Relaxed structures: In2Ga3As5

In In2Ga3As5, every As atom was replaced by N or Sb. Each began in the structure of In2Ga3As5, and the atoms and the lattice relaxed within its symmetry.

In2Ga3As5 (Imm2), relaxed in r2SCAN:
{"group": "Imm2", "cell": {"a": 4.127, "b": 20.722, "c": 5.831}, "sites": [["As", "2a", 0, 0, 0.737], ["As", "4d", 0, 0.1937, 0.7733], ["As", "4d", 0, 0.4064, 0.7359], ["Ga", "2b", 0, 0.5, 0.9958], ["Ga", "4d", 0, 0.0939, 0.9984], ["In", "4d", 0, 0.3033, 0.001]]}

In2Ga3As5 (Imm2), relaxed in PBEsol:
{"group": "Imm2", "cell": {"a": 4.119, "b": 20.67, "c": 5.818}, "sites": [["As", "2b", 0, 0.5, 0.737], ["As", "4d", 0, 0.0937, 0.736], ["As", "4d", 0, 0.3062, 0.773], ["Ga", "2a", 0, 0, 0.9964], ["Ga", "4d", 0, 0.4061, 0.9987], ["In", "4d", 0, 0.1968, 0.0006]]}

In2Ga3N5 (Imm2), relaxed in PBEsol:
{"group": "Imm2", "cell": {"a": 3.303, "b": 16.738, "c": 4.664}, "sites": [["Ga", "2a", 0, 0, 0.9956], ["Ga", "4d", 0, 0.4072, 0.998], ["In", "4d", 0, 0.1955, 0.9973], ["N", "2b", 0, 0.5, 0.7351], ["N", "4d", 0, 0.0907, 0.7312], ["N", "4d", 0, 0.3085, 0.7832]]}

In2Ga3Sb5 (Imm2), relaxed in r2SCAN:
{"group": "Imm2", "cell": {"a": 4.455, "b": 22.327, "c": 6.289}, "sites": [["Ga", "2b", 0, 0.5, 0.9968], ["Ga", "4d", 0, 0.0943, 0.9991], ["In", "4d", 0, 0.3028, 0.0008], ["Sb", "2a", 0, 0, 0.7378], ["Sb", "4d", 0, 0.1942, 0.7703], ["Sb", "4d", 0, 0.4057, 0.7375]]}

In2Ga3Sb5 (Imm2), relaxed in PBEsol:
{"group": "Imm2", "cell": {"a": 4.437, "b": 22.225, "c": 6.259}, "sites": [["Ga", "2a", 0, 0, 0.0027], ["Ga", "4d", 0, 0.4057, 0.0006], ["In", "4d", 0, 0.1973, 0.9996], ["Sb", "2b", 0, 0.5, 0.2622], ["Sb", "4d", 0, 0.0944, 0.2624], ["Sb", "4d", 0, 0.3058, 0.2299]]}
